Relaxed structures: Y3Sc2InN6

A uniaxial stress strained Y3Sc2InN6 along [010]. Positive strain is tensile. Indices refer to the conventional cell of the ordered crystal (C2/m). The atoms and the rest of the lattice relaxed, so that the only stress is the imposed one.

Y3Sc2InN6 (C2/m), relaxed in AM05 (VASP):
{"group": "C2/m", "cell": {"a": 10.515, "b": 4.729, "c": 6.638, "beta": 108.43}, "sites": [["In", "2d", 0, 0.5, 0.5], ["N", "2a", 0, 0, 0], ["N", "2c", 0, 0, 0.5], ["N", "4i", 0.1723, 0.5, 0.3435], ["N", "4i", 0.1731, 0.5, 0.8305], ["Sc", "4i", 0.1709, 0, 0.3391], ["Y", "2b", 0, 0.5, 0], ["Y", "4i", 0.1645, 0, 0.8265]]}

Y3Sc2InN6 (C2/m), +1.2% uniaxial strain along [010], relaxed in r2SCAN (our DFT code):
{"group": "C2/m", "cell": {"a": 10.543, "b": 4.819, "c": 6.664, "beta": 108.41}, "sites": [["In", "2d", 0, 0.5, 0.5], ["N", "2a", 0, 0, 0], ["N", "2c", 0, 0, 0.5], ["N", "4i", 0.1716, 0.5, 0.3447], ["N", "4i", 0.1723, 0.5, 0.8285], ["Sc", "4i", 0.1713, 0, 0.3398], ["Y", "2b", 0, 0.5, 0], ["Y", "4i", 0.1643, 0, 0.8264]]}

Y3Sc2InN6 (C2/m), +1.2% uniaxial strain along [010], relaxed in PBEsol (our DFT code):
{"group": "C2/m", "cell": {"a": 10.482, "b": 4.785, "c": 6.619, "beta": 108.41}, "sites": [["In", "2d", 0, 0.5, 0.5], ["N", "2a", 0, 0, 0], ["N", "2c", 0, 0, 0.5], ["N", "4i", 0.1722, 0.5, 0.344], ["N", "4i", 0.173, 0.5, 0.83], ["Sc", "4i", 0.1707, 0, 0.3391], ["Y", "2b", 0, 0.5, 0], ["Y", "4i", 0.1646, 0, 0.8267]]}

Y3Sc2InN6 (C2/m), +2.4% uniaxial strain along [010], relaxed in r2SCAN (our DFT code):
{"group": "C2/m", "cell": {"a": 10.516, "b": 4.876, "c": 6.648, "beta": 108.41}, "sites": [["In", "2d", 0, 0.5, 0.5], ["N", "2a", 0, 0, 0], ["N", "2c", 0, 0, 0.5], ["N", "4i", 0.1716, 0.5, 0.3448], ["N", "4i", 0.1721, 0.5, 0.8283], ["Sc", "4i", 0.1712, 0, 0.3397], ["Y", "2b", 0, 0.5, 0], ["Y", "4i", 0.1643, 0, 0.8266]]}

Y3Sc2InN6 (C2/m), +2.4% uniaxial strain along [010], relaxed in PBEsol (our DFT code):
{"group": "C2/m", "cell": {"a": 10.457, "b": 4.842, "c": 6.603, "beta": 108.4}, "sites": [["In", "2d", 0, 0.5, 0.5], ["N", "2a", 0, 0, 0], ["N", "2c", 0, 0, 0.5], ["N", "4i", 0.1722, 0.5, 0.3441], ["N", "4i", 0.1728, 0.5, 0.8298], ["Sc", "4i", 0.1706, 0, 0.339], ["Y", "2b", 0, 0.5, 0], ["Y", "4i", 0.1647, 0, 0.8269]]}

Y3Sc2InN6 (C2/m), +3.6% uniaxial strain along [010], relaxed in r2SCAN (our DFT code):
{"group": "C2/m", "cell": {"a": 10.491, "b": 4.933, "c": 6.632, "beta": 108.41}, "sites": [["In", "2d", 0, 0.5, 0.5], ["N", "2a", 0, 0, 0], ["N", "2c", 0, 0, 0.5], ["N", "4i", 0.1715, 0.5, 0.3448], ["N", "4i", 0.1719, 0.5, 0.8281], ["Sc", "4i", 0.1711, 0, 0.3396], ["Y", "2b", 0, 0.5, 0], ["Y", "4i", 0.1643, 0, 0.8268]]}

Y3Sc2InN6 (C2/m), +3.6% uniaxial strain along [010], relaxed in PBEsol (our DFT code):
{"group": "C2/m", "cell": {"a": 10.433, "b": 4.899, "c": 6.588, "beta": 108.4}, "sites": [["In", "2d", 0, 0.5, 0.5], ["N", "2a", 0, 0, 0], ["N", "2c", 0, 0, 0.5], ["N", "4i", 0.1721, 0.5, 0.3442], ["N", "4i", 0.1726, 0.5, 0.8295], ["Sc", "4i", 0.1704, 0, 0.3389], ["Y", "2b", 0, 0.5, 0], ["Y", "4i", 0.1647, 0, 0.8271]]}

Y3Sc2InN6 (C2/m), +3.6% uniaxial strain along [010], relaxed in AM05 (VASP):
{"group": "C2/m", "cell": {"a": 10.437, "b": 4.899, "c": 6.589, "beta": 108.42}, "sites": [["In", "2d", 0, 0.5, 0.5], ["N", "2a", 0, 0, 0], ["N", "2c", 0, 0, 0.5], ["N", "4i", 0.1721, 0.5, 0.3439], ["N", "4i", 0.1723, 0.5, 0.8297], ["Sc", "4i", 0.1704, 0, 0.3389], ["Y", "2b", 0, 0.5, 0], ["Y", "4i", 0.1646, 0, 0.8271]]}

Y3Sc2InN6 (C2/m), +3.6% uniaxial strain along [010], other dimensions held, relaxed in r2SCAN (our DFT code):
{"group": "C2/m", "cell": {"a": 10.572, "b": 4.933, "c": 6.683, "beta": 108.41}, "sites": [["In", "2d", 0, 0.5, 0.5], ["N", "2a", 0, 0, 0], ["N", "2c", 0, 0, 0.5], ["N", "4i", 0.1718, 0.5, 0.8282], ["N", "4i", 0.1719, 0.5, 0.3449], ["Sc", "4i", 0.1719, 0, 0.3401], ["Y", "2b", 0, 0.5, 0], ["Y", "4i", 0.1638, 0, 0.8264]]}

Y3Sc2InN6 (C2/m), +3.6% uniaxial strain along [010], other dimensions held, relaxed in PBEsol (our DFT code):
{"group": "C2/m", "cell": {"a": 10.51, "b": 4.899, "c": 6.636, "beta": 108.41}, "sites": [["In", "2d", 0, 0.5, 0.5], ["N", "2a", 0, 0, 0], ["N", "2c", 0, 0, 0.5], ["N", "4i", 0.1725, 0.5, 0.3442], ["N", "4i", 0.1725, 0.5, 0.8297], ["Sc", "4i", 0.1712, 0, 0.3394], ["Y", "2b", 0, 0.5, 0], ["Y", "4i", 0.1643, 0, 0.8268]]}
